Computed properties of Ba2GaTaO6 (P4/mmm)

The starting structure is that of PbTiO3 (P4mm), with Ti replaced by equal parts of Ga and Ta and Pb replaced by Ba in one ordered arrangement.

The geometry is from PBEsol (our DFT code, 420 eV cutoff) under symmetry constraints. Single-point runs followed with the hybrid HSE06@PBE (GPAW). Values from the machine-learned potential MACE-MPA-0 and r2SCAN (our DFT code) follow a separate relaxation.

Computing times, on virtual CPUs of a shared Intel Xeon (Granite Rapids) server
Method | k-points | One run
PBEsol (our DFT code) | 7×3×7 | 12 s on 1 CPU
r2SCAN (our DFT code) | 7×3×7 | 28 s on 1 CPU
HSE06@PBE (GPAW) | 4×2×4 | not given
MACE-MPA-0 | n/a | under 1 s on 1 CPU
One run is the wall time to compute the 10-atom cell from scratch, at fixed geometry with those k-points, plus any analysis of its bands, orbitals and charges, which differs between methods.

The crystal is tetragonal (P4/mmm). Its primitive cell in extended XYZ format, in Å:
10
Lattice="-4.0083 0 0 0 -8.1514 0 0 0 4.0083" pbc="T T T"
O -2.004 -6.192 1.852
O 0 0 1.852
O -2.004 0 3.856
O -2.004 -1.959 1.852
O 0 -4.076 1.852
O -2.004 -4.076 3.856
Ga -2.004 -4.076 1.852
Ba 0 -5.916 3.856
Ba 0 -2.236 3.856
Ta -2.004 0 1.852

Ta has 6 O at 1.96 to 2.00 Å; Ga has 6 O at 2.00 to 2.12 Å.

Band gap (eV): PBEsol gives 1.20, HSE06@PBE gives 3.12, r2SCAN gives 1.61
Formation energy (eV/atom): PBEsol gives −2.805, MACE-MPA-0 gives −2.823, r2SCAN gives −2.976
Volume per atom (Å³): PBEsol gives 13.10, MACE-MPA-0 gives 13.83, r2SCAN gives 13.27
Bulk modulus (GPa): PBEsol gives 163, MACE-MPA-0 gives 141
Harmonic-mean hole mass (m_e): r2SCAN gives 1.48
Shear modulus (GPa): PBEsol gives 103, MACE-MPA-0 gives 85

In PBEsol the gap is indirect; the valence edge is mainly O p; the conduction edge is mainly Ta d. In VASP, PBEsol gives a band gap of 1.07 eV.

At 0 K, PBEsol finds no imaginary vibration at the zone centre.